Relaxed structures: ZrO2

In ZrO2, a fraction x of the Zr atoms was replaced by Sn. Every composition used one cell of 12 atoms with 4 of these sites, and the atoms and the lattice relaxed.

ZrO2 (P42/nmc), relaxed in MS-PBEl (VASP):
{"group": "P4_2/nmc", "origin": 2, "cell": {"a": 3.616, "c": 5.296}, "sites": [["O", "4d", 0.25, 0.25, 0.4404], ["Zr", "2a", 0.25, 0.75, 0.25]]}

Zr3SnO8 (I-42m), unstable to distortion according to a learned potential, relaxed in r2SCAN (our DFT code):
{"group": "I-42m", "cell": {"a": 5.094, "c": 10.542}, "sites": [["O", "8i", 0.2198, 0.2198, 0.3443], ["O", "8i", 0.2359, 0.2359, 0.0959], ["Sn", "2a", 0, 0, 0], ["Zr", "2b", 0, 0, 0.5], ["Zr", "4d", 0, 0.5, 0.25]]}

Zr3SnO8 (I-42m), unstable to distortion according to a learned potential, relaxed in MS-PBEl (VASP):
{"group": "I-42m", "cell": {"a": 5.117, "c": 10.654}, "sites": [["O", "8i", 0.2227, 0.2227, 0.3427], ["O", "8i", 0.2386, 0.2386, 0.0945], ["Sn", "2a", 0, 0, 0], ["Zr", "2b", 0, 0, 0.5], ["Zr", "4d", 0, 0.5, 0.25]]}

ZrSnO4 (I41/a), unstable to distortion according to a learned potential, relaxed in r2SCAN (our DFT code):
{"group": "I4_1/a", "origin": 2, "cell": {"a": 5.088, "c": 10.626}, "sites": [["O", "16f", 0.2077, 0.0179, 0.2833], ["Sn", "4b", 0, 0.25, 0.625], ["Zr", "4a", 0, 0.25, 0.125]]}

ZrSnO4 (I41/a), unstable to distortion according to a learned potential, relaxed in MS-PBEl (VASP):
{"group": "I4_1/a", "origin": 2, "cell": {"a": 5.115, "c": 10.718}, "sites": [["O", "16f", 0.2123, 0.0175, 0.2834], ["Sn", "4b", 0, 0.25, 0.625], ["Zr", "4a", 0, 0.25, 0.125]]}

ZrSnO4 (I41/a), unstable to distortion according to a learned potential, relaxed in r2SCAN+D3(BJ) (our DFT code):
{"group": "I4_1/a", "origin": 2, "cell": {"a": 5.076, "c": 10.582}, "sites": [["O", "16f", 0.2083, 0.0172, 0.2826], ["Sn", "4b", 0, 0.25, 0.625], ["Zr", "4a", 0, 0.25, 0.125]]}

ZrSn3O8 (I-42m), unstable to distortion according to a learned potential, relaxed in r2SCAN (our DFT code):
{"group": "I-42m", "cell": {"a": 5.048, "c": 10.774}, "sites": [["O", "8i", 0.2241, 0.2241, 0.3389], ["O", "8i", 0.2404, 0.2404, 0.0903], ["Sn", "2a", 0, 0, 0], ["Sn", "4d", 0, 0.5, 0.25], ["Zr", "2b", 0, 0, 0.5]]}

ZrSn3O8 (I-42m), unstable to distortion according to a learned potential, relaxed in MS-PBEl (VASP):
{"group": "I-42m", "cell": {"a": 5.087, "c": 10.85}, "sites": [["O", "8i", 0.2259, 0.2259, 0.3398], ["O", "8i", 0.2419, 0.2419, 0.0906], ["Sn", "2a", 0, 0, 0], ["Sn", "4d", 0, 0.5, 0.25], ["Zr", "2b", 0, 0, 0.5]]}

SnO2 (P42/nmc), relaxed in r2SCAN (our DFT code):
{"group": "P4_2/nmc", "origin": 2, "cell": {"a": 3.55, "c": 5.428}, "sites": [["O", "4d", 0.25, 0.25, 0.4272], ["Sn", "2a", 0.25, 0.75, 0.25]]}

SnO2 (P42/nmc), relaxed in MS-PBEl (VASP):
{"group": "P4_2/nmc", "origin": 2, "cell": {"a": 3.583, "c": 5.446}, "sites": [["O", "4d", 0.25, 0.25, 0.4305], ["Sn", "2a", 0.25, 0.75, 0.25]]}

SnO2 (P42/nmc), relaxed in r2SCAN+D3(BJ) (our DFT code):
{"group": "P4_2/nmc", "origin": 2, "cell": {"a": 3.542, "c": 5.394}, "sites": [["O", "4d", 0.25, 0.25, 0.4288], ["Sn", "2a", 0.25, 0.75, 0.25]]}
